Tetragonal CuO4I from first principles

This crystal was derived from AgO4I (I-42m; itself made from AgO4Cl by substitution) by replacing Ag by Cu.

Method
VASP relaxed the cell in PBE+D3(BJ), with PBE PAW potentials (O, Cu, I), a 520 eV cutoff, Gaussian smearing of 0.1 eV.

Computing times, on virtual CPUs of a shared server
Method | k-points | One run
PBE+D3(BJ) (VASP) | 9×9×9 | 3 min on 1 CPU
r2SCAN+rVV10 (VASP) | 9×9×9 | 16 min on 2 CPUs
One run is the wall time to compute the 6-atom cell from scratch, at fixed geometry with those k-points, plus any analysis of its bands, orbitals and charges, which differs between methods.

A machine-learned potential finds that this structure, once disturbed, distorts and gains at least 247 meV per atom. Relaxed with PBE+D3(BJ) (GPAW) in place of PBE+D3(BJ) (VASP), this cell has proportions that differ by 2%, so its geometry is uncertain. The density of states is a broadened average over interpolated bands, and can be 20% or more from the value at the Fermi level itself. The orbitals' densities at the program's own Fermi level add up to more than the PBE+D3(BJ) density of states. Two such values in three are over 10% too low, and some by half. The formation energy's elemental references include the I2 molecule.

Structure
The crystal is tetragonal (I-42m). Its primitive cell in POSCAR format:
CuO4I
1.0
-2.4119 2.4119 3.6488
2.4119 -2.4119 3.6488
2.4119 2.4119 -3.6488
O Cu I
4 1 1
Direct
0.6404 0.6404 0.5222
0.8818 0.3596 0
0.1182 0.1182 0.4778
0.3596 0.8818 0
0.5 0.5 0
0 0 0

Properties
Property | PBE+D3(BJ)
Formation energy (eV/atom) | −0.190
Volume per atom (Å³) | 14.15
Density of states at E_F (states/eV per atom) | 0.24

It has no band gap in PBE+D3(BJ), and the states at the Fermi level are mainly Cu d and O p. In GPAW, PBE+D3(BJ) gives a formation energy of −0.014 eV/atom.